Computed properties of Ni6Ag2Sn4BiSb (P1)

Ni6Ag2Sn4BiSb was derived from Ni3AuSn2Sb (Cm; itself made from Ni3Sn4 by substitution) by replacing 50% of the Sb by Bi in an ordered pattern, then replacing Au by Ag.

r2SCAN: meta-GGA DFT (our DFT code), gave the structure
HSE06: hybrid DFT (our DFT code), at the r2SCAN geometry
PBEsol: plane-wave DFT (our DFT code), relaxed for itself
PET-OMat-S: machine-learned potential, relaxed for itself

Computing times, on virtual CPUs of a shared AMD EPYC server
Method | k-points | One run
r2SCAN (our DFT code) | 6×5×5 | 2.9 min on 2 CPUs
r2SCAN (VASP) | 6×5×5 | not given
PBEsol (our DFT code) | 6×5×5 | 2.9 min on 2 CPUs
r2SCAN (our DFT code, second run) | 6×5×5 | 2.2 min on 2 CPUs
HSE06 (our DFT code) | 6×5×5 | 2 min on 12 CPUs
PET-OMat-S | n/a | under 1 s on 1 CPU
PBEsol+DMFT (w2dynamics) | 6×6×6 | not given
One run is the wall time to compute the 14-atom cell from scratch, at fixed geometry with those k-points, plus any analysis of its bands, orbitals and charges, which differs between methods. DMFT's k-points and times are for primitive cells, which can have fewer atoms, and one run covers its bands and all the iterations of its loop.

The properties listed below are for a state with no moment on Ni. HSE06 tends to make a metal's bands too wide and its moments too large, so a GGA is often nearer to measurement. The density of states is a broadened average over interpolated bands, and can be 20% or more from the value at the Fermi level itself.

Property | r2SCAN | HSE06 | PBEsol | PET-OMat-S
Formation energy (eV/atom) | −0.054 | n/a | −0.136 | −0.106
Volume per atom (Å³) | 17.65 | n/a | 17.29 | 18.05
Bulk modulus (GPa) | n/a | n/a | n/a | 97
Density of states within 0.4 eV of E_F (states/eV per atom) | 0.46 | 0.34 | 0.49 | n/a

It has no band gap in r2SCAN. It has none in HSE06 either. Dynamical mean-field theory (PBEsol+DMFT in w2dynamics; U = 8.5 eV and J = 0.93 eV on Ni d; a static U of 2 eV on Sb p) describes the paramagnet at 600 K. Such results depend on U and J, and some true Mott insulators stay metals. The paramagnet is a Fermi liquid. It has a mass enhancement of 1.2 and no large unscreened d moment.

At 0 K, PET-OMat-S finds no imaginary vibration at the zone centre.

The crystal is triclinic, P1 (No. 1), with a = 6.371 Å, b = 6.681 Å, c = 6.685 Å, α = 75.0°, β = 87.5°, γ = 64.4°. Its sites are Ni (0.001, 0.005, 0.017), (0.003, 0.516, 0.506), (0.402, 0.727, 0.920), (0.407, 0.219, 0.428), (0.566, 0.269, 0.059), (0.566, 0.776, 0.552); Sn (0.155, 0.564, 0.143), (0.138, 0.066, 0.632), (0.380, 0.483, 0.671), (0.381, 0.978, 0.170); Bi (0.852, 0.461, 0.887); Sb (0.839, 0.962, 0.382); Ag (0.657, 0.484, 0.319), (0.654, 0.991, 0.813).